HfVMoC2 (R3m)

HfVMoC2 was derived from TiVMoC2 (R3m; itself made from Ta2VC2 by substitution) by replacing Ti by Hf.

We optimised the atoms and lattice with plane-wave PBE in VASP, keeping the symmetry. For comparison we relaxed it with the machine-learned potential PET-OMAD-S.

Computing times, on virtual CPUs of a shared server
Method | k-points | One run
PBE (VASP) | 14×14×14 | 4.6 min on 2 CPUs
PET-OMAD-S | n/a | under 1 s on 1 CPU
One run is the wall time to compute the 5-atom cell from scratch, at fixed geometry with those k-points, plus any analysis of its bands, orbitals and charges, which differs between methods.

The formation energy's elemental references include diamond-cubic C. The plasma energy is the unscreened one, from the bands' slopes on the Fermi surface, which was sampled on a fine grid of its own, and not on the k-mesh. It is not the plasmon's energy, which is shifted by transitions between bands. Among metals that have been measured, Drude fits to optical data mostly come within 10% of such values for simple and noble metals. They are up to about 40% lower for transition metals and their compounds, and lower still for strongly correlated ones. The mean over directions is a root mean square. Spin-orbit coupling can matter with Hf: in tests on metals with 5d elements, it lowered the plasma energy by 5% typically and 17% at most. The product ρλ of resistivity and mean free path follows from the Fermi surface alone, which was sampled on a fine grid of its own, and not on the k-mesh. It assumes one mean free path λ for all electrons, and gives neither ρ nor λ by itself. The smaller it is, the less resistivity a thin film's or wire's surfaces add. As a guide to real films it is rough: among metals that have been measured, fits to resistivity against thickness match it for some, and are larger for most, at times tenfold. The mean over directions is a harmonic one. Spin-orbit coupling can matter with Hf: in tests on W and Pt, it raised ρλ by 10 to 25%.

Method | Formation energy (eV/atom) | Volume per atom (Å³) | Drude plasma energy (mean over directions), in eV | Resistivity times mean free path, ρλ (mean over directions), in 10⁻¹⁶ Ω m²
PBE | −0.493 | 12.15 | 3.73 | 17.4
PET-OMAD-S | −0.500 | 11.78 | n/a | n/a

It has no band gap in PBE, and the states at the Fermi level are mainly V d and Mo d.

At 0 K, PET-OMAD-S finds no imaginary vibration in a supercell of 80 atoms.

The crystal is trigonal (R3m). Its primitive cell in extended XYZ format, in Å:
5
Lattice="-3.1189 0 0 1.5594 -2.701 0 1.5594 0.9003 7.2142" pbc="T T T"
C 1.559 -0.9 5.974
C -1.559 -0.9 1.132
Hf 0 -1.801 2.42
V 0 -1.801 7.179
Mo 0 0 4.937